Computed properties of Sc4InAl3N8 (R3m)

The starting structure is that of ScN (Fm-3m), with 3/8 of the Sc replaced by Al and 1/8 of the Sc replaced by In in one ordered arrangement.

Method
Structure relaxed by r2SCAN in our DFT code. Relaxed separately: the hybrid HSE06 (our DFT code).

Computing times, on virtual CPUs of a shared AMD EPYC server
Method | k-points | One run
r2SCAN (our DFT code) | 10×10×10 | 3.3 min on 2 CPUs
r2SCAN+D3(BJ) (our DFT code) | 10×10×10 | 2.1 min on 1 CPU
DD-r2SCANH (our DFT code) | 6×6×6 | 83 s on 6 CPUs
HSE06 (our DFT code) | 5×5×5 | 1.9 min on 2 CPUs
One run is the wall time to compute the 16-atom cell from scratch, at fixed geometry with those k-points, plus any analysis of its bands, orbitals and charges, which differs between methods. One run of DD-r2SCANH (our DFT code) leaves out the run for its permittivity. Semilocal runs correct the energies, forces and stresses of HSE06 (our DFT code) for a coarse k-mesh, and a single run's time leaves them out.

For the thermal conductivity, force constants were fitted to randomly displaced supercells, with k-meshes of their own, for the phonons' Boltzmann equation with three-phonon, four-phonon and isotope scattering. The crystal is perfect, ordered and at its 0 K volume, and conduction and scattering by electrons are left out. With r2SCAN or PBEsol, half of about 90 measured crystals came within a fifth and nine in ten within a factor of 2, not counting the softest and most anharmonic, for which no value is given. Heat that tunnels between modes is added, by Wigner's formula. A random alloy can conduct several times less than an ordered one, and tens of times less if its masses differ widely. A learned potential lacks long-range dipole forces, and is typically 10 to 25% from DFT. The HSE06 k-mesh is coarse, which can put its gap about 0.05 eV off.

Structure
Trigonal, R3m (No. 160, hexagonal axes), with a = 3.080 Å, c = 60.553 Å
N 3a (0, 0, 0.6880), 3a (0, 0, 0.0648), 3a (0, 0, 0.4417), 3a (0, 0, 0.8126), 3a (0, 0, 0.1833), 3a (0, 0, 0.5641), 3a (0, 0, 0.9343), 3a (0, 0, 0.3112)
Al 3a (0, 0, 0.1268), 3a (0, 0, 0.4984), 3a (0, 0, 0.2491)
Sc 3a (0, 0, 0.9996), 3a (0, 0, 0.3764), 3a (0, 0, 0.7532), 3a (0, 0, 0.6228)
In 3a (0, 0, 0.8737)

Properties
Property | Method and value
Band gap (eV) | r2SCAN gives 0.77, HSE06 gives 1.40
Formation energy (eV/atom) | r2SCAN gives −1.534, HSE06 gives −1.421
Volume per atom (Å³) | r2SCAN gives 10.36, HSE06 gives 10.29
Mean lattice thermal conductivity at 300 K (W/(m K)) | r2SCAN gives 9.28

In r2SCAN the gap is indirect; the valence edge is mainly N p; the conduction edge is mainly Sc d. LDA in the program VASP disagrees on the band gap, giving 0.28 eV. N12 typically makes a semiconductor's gap 0.9 eV too narrow. N12 in the program VASP disagrees on the band gap, giving 0.30 eV.

Stability
At 0 K, r2SCAN finds no imaginary vibration at the zone centre.